Relaxed structures: KU2Se6

In KU2Se6, every Se atom was replaced by S or Te. Each began in the structure of KU2Se6, and the atoms and the lattice relaxed within its symmetry.

KU2S6 (Immm), spin-polarized, unstable to distortion according to a learned potential, relaxed in r2SCAN (VASP) (doubtful):
{"group": "Immm", "cell": {"a": 4.028, "b": 5.446, "c": 20.627}, "sites": [["K", "2a", 0, 0, 0], ["S", "4i", 0, 0, 0.2234], ["S", "8l", 0, 0.1911, 0.4001], ["U", "4j", 0, 0.5, 0.1846]]}

KU2Te6 (Immm), spin-polarized, relaxed in r2SCAN (VASP):
{"group": "Immm", "cell": {"a": 4.365, "b": 6.084, "c": 23.758}, "sites": [["K", "2a", 0, 0, 0], ["Te", "4i", 0, 0, 0.2266], ["Te", "8l", 0, 0.2431, 0.3967], ["U", "4j", 0, 0.5, 0.1792]]}
